Tetragonal Sr4Mn6WO16 from first principles

The starting structure is that of Sr4Al6MoO16 (I-4m2), with Al replaced by Mn, and Mo replaced by W.

Method
VASP relaxed the atoms and the lattice in PBE+U, with PBE PAW potentials (O, Mn_pv, Sr_sv, W_sv), a 520 eV cutoff, Gaussian smearing of 0.05 eV, U = 3.9 eV on Mn d, U = 6.2 eV on W d and 3×3×3 k-points along the computed cell's own vectors. r2SCAN was run once at that geometry, with no U, from the same starting spins. The spins are collinear and spin–orbit coupling is left out, so no moment has an orbital part. An atom's moment is the part within a sphere round it, so the atoms' moments needn't add up to the cell's. In a test, such moments on V to Ni lay typically 0.2 to 0.4 μB from measured ordered moments. In a test, a search of spin orders like the one below ended with antiparallel spins for three in four known antiferromagnets, and with parallel ones for seven in eight ferromagnets.

Computing times, on virtual CPUs of a shared Intel Xeon server
Method | k-points | Work | Runs | Total CPU time
PBE+U (VASP) | 3×3×3 | 1 cell of 27 atoms, relaxed | 6 | 3.5 h
r2SCAN (VASP) | 3×3×3 | 1 cell of 27 atoms, fixed geometry | 1 | 64 min
A total includes any relaxation, mostly from another method's geometry, and further runs for band edges, spin states, other properties or references, whose cells and meshes can differ.

In a metal, r2SCAN tends to overstate moments. The PBE+U formation energy is against the pure elements, each relaxed by the same method but with no U on Mn or W. It includes the fitted corrections of Wang et al. (2021) that the Materials Project uses: −0.687 eV for each O, −1.668 eV for each Mn and −4.438 eV for each W. In a test on known compounds, such values lay typically 0.05 eV per atom from measured enthalpies, and over 0.18 in one case of ten. It doesn't show whether the crystal is stable against other compounds.

Results
Net spin moment of the 27-atom cell: PBE+U gives 24.00 μB, r2SCAN gives 23.99 μB
Formation energy: PBE+U gives −2.348 eV/atom
Volume: PBE+U gives 17.13 Å³ per atom

In PBE+U the state given has parallel spins, and no gap or one of under 0.1 eV. Its spins started with sizes of 5 μB on Mn and 0.6 μB on W. The crystal was first relaxed from a start with parallel spins, and two other patterns of signs were then tried at that geometry. The first state is the one given. The nearest other had antiparallel spins that cancel, and lay 35 meV per atom of Mn above it. An order that wasn't tried may lie lower. The relaxation kept the symmetry of the atoms and their starting spins. Any distortions of under 0.02 Å were then averaged out.

Structure
The crystal is tetragonal, I-4m2 (No. 119), with a = 9.658 Å, c = 9.918 Å. These and the sites are of the conventional cell, and the computed one has 27 atoms.

Element | Site | Position | Spin moment in PBE+U (μB) | Spin moment in r2SCAN (μB)
O | 8i | 0, 0.3060, 0.2997 | 0.00 | 0.07
O | 8i | 0.3338, 0, 0.3395 | −0.04 | 0.04
O | 8g | 0.3134, 0.3134, 0 | 0.00 | 0.07
O | 8i | 0.1534, 0, 0.1076 | 0.00 | 0.00
Mn | 8i | 0, 0.2515, 0.4867 | 3.91 | 3.74
Mn | 2c | 0, 1/2, 1/4 | 3.90 | 3.75
Mn | 2d | 1/2, 0, 1/4 | 3.55 | 3.27
Sr | 8h | 0.2590, 0.2410, 1/4 | 0.00 | 0.00
W | 2a | 0, 0, 0 | 0.00 | 0.00